Mg3RuPd2In2Ge (Amm2)

This crystal was built from Mg3RuPd2Sn3 (P-62m) by replacing Sn by Ge, then replacing 66.7% of the Ge by In in an ordered pattern.

The geometry is from r2SCAN (our DFT code, 500 eV cutoff) under symmetry constraints. Values from the machine-learned potential PET-OMat-S and SOGGA (VASP) follow a separate relaxation.

Computing times, on virtual CPUs of a shared AMD EPYC server
Method | k-points | One run
r2SCAN (our DFT code) | 6×6×11 | 2.2 min on 1 CPU
SOGGA (VASP) | 6×6×11 | not given
rSCAN (GPAW) | 6×6×11 | not given
PET-OMat-S | n/a | under 1 s on 1 CPU
One run is the wall time to compute the 9-atom cell from scratch, at fixed geometry with those k-points, plus any analysis of its bands, orbitals and charges, which differs between methods.

SOGGA is a GGA for solids, which keeps the gradient expansion to second order. The density of states is a broadened average over interpolated bands, and can be 20% or more from the value at the Fermi level itself.

{"space_group": "Amm2 (No. 38)", "abc_angstrom": [3.249, 13.011, 7.514], "angles": [90, 90, 90], "sites": [["Mg", "4d", 0, 0.192, 0.1945], ["Mg", "2a", 0, 0, 0.6017], ["Ru", "2a", 0, 0, 0.0295], ["Pd", "4e", 0.5, 0.1607, 0.4914], ["In", "4e", 0.5, 0.361, 0.3593], ["Ge", "2b", 0.5, 0, 0.2784]]}

At 0 K, PBEsol in our DFT code finds no imaginary vibration at the zone centre, though PET-OMat-S finds a vibration that is very soft or unstable. Its r2SCAN energy of mixing from Mg3RuPd2Ge3 and Mg3RuPd2In3 in the P-62m structure is −13 meV/atom.

Property | r2SCAN | PET-OMat-S | SOGGA
Formation energy (eV/atom) | −0.417 | −0.396 | −0.393
Volume per atom (Å³) | 17.65 | 18.12 | 17.20
Bulk modulus (GPa) | 99 | 84 | n/a
Density of states within 0.4 eV of E_F (states/eV per atom) | 0.36 | n/a | 0.39
Shear modulus (GPa) | 39 | 30 | n/a
Debye temperature from elasticity (K) | 297 | 263 | n/a

It has no band gap in r2SCAN.